Zr3PtNiMnAl3 (P-6)

This crystal was derived from Zr3PtNiCuAl3 (P-6) by replacing Cu by Mn.

How was it computed?
r2SCAN: meta-GGA DFT (our DFT code), gave the structure
HISS: hybrid DFT (our DFT code), relaxed for itself
PBEsol: plane-wave DFT (our DFT code), relaxed for itself

Computing times, on virtual CPUs of a shared AMD EPYC server
Method | k-points | One run
r2SCAN (our DFT code) | 5×5×8 | 50 s on 1 CPU
PBEsol (our DFT code) | 5×5×8 | 35 s on 1 CPU
mBEEF (VASP) | 5×5×8 | not given
MS2 (GPAW) | 5×5×8 | not given
HISS (our DFT code) | 5×5×8 | 88 s on 4 CPUs
PBEsol+DMFT (w2dynamics) | 10×6×6 | not given
One run is the wall time to compute the 9-atom cell from scratch, at fixed geometry with those k-points, plus any analysis of its bands, orbitals and charges, which differs between methods. DMFT's k-points and times are for primitive cells, which can have fewer atoms, and one run covers its bands and all the iterations of its loop.

The properties listed below are for a state with no moment on Mn or Ni. The formation energy's elemental references include antiferromagnetic fcc Mn. HISS tends to make a metal's bands too wide and its moments too large, so a GGA is often nearer to measurement. HISS is a doubly range-separated hybrid on PBE, with exact exchange only at middle range. The density of states is a broadened average over interpolated bands, and can be 20% or more from the value at the Fermi level itself.

What does the calculation predict?
Property | Method and value
Formation energy (eV/atom) | r2SCAN gives −0.689, PBEsol gives −0.701
Volume per atom (Å³) | r2SCAN gives 16.46, HISS gives 16.32, PBEsol gives 16.15
Bulk modulus (GPa) | r2SCAN gives 152, PBEsol gives 153
Density of states at E_F (states/eV per atom) | r2SCAN gives 0.60, HISS gives 0.44, PBEsol gives 0.66
Shear modulus (GPa) | r2SCAN gives 68, PBEsol gives 66
Debye temperature from elasticity (K) | r2SCAN gives 395, PBEsol gives 389

It has no band gap in r2SCAN, and the states at the Fermi level are mainly Zr d, Mn d and Al p. It has none in HISS either. With 7×7×11 k-points in place of 5×5×8, r2SCAN gives a density of states at E_F of 0.65 states/eV per atom. Dynamical mean-field theory (PBEsol+DMFT in w2dynamics; U = 6 eV and J = 0.76 eV on Mn d; U = 8.5 eV and J = 0.93 eV on Ni d) describes the paramagnet at 600 K. Such results depend on U and J. The paramagnet is a Fermi liquid. It has a mass enhancement of 1.2 and no large unscreened d moment.

What is known of its stability?
At 0 K, PBEsol finds no imaginary vibration at the zone centre.

Where are the atoms?
The crystal is hexagonal, P-6 (No. 174), with a = 7.087 Å, c = 3.407 Å. Its sites are Al 3k (0.2496, 0.2480, 1/2); Ni 1a (0, 0, 0); Mn 1f (2/3, 1/3, 1/2); Zr 3j (0.4164, 0.0199, 0); Pt 1d (1/3, 2/3, 1/2).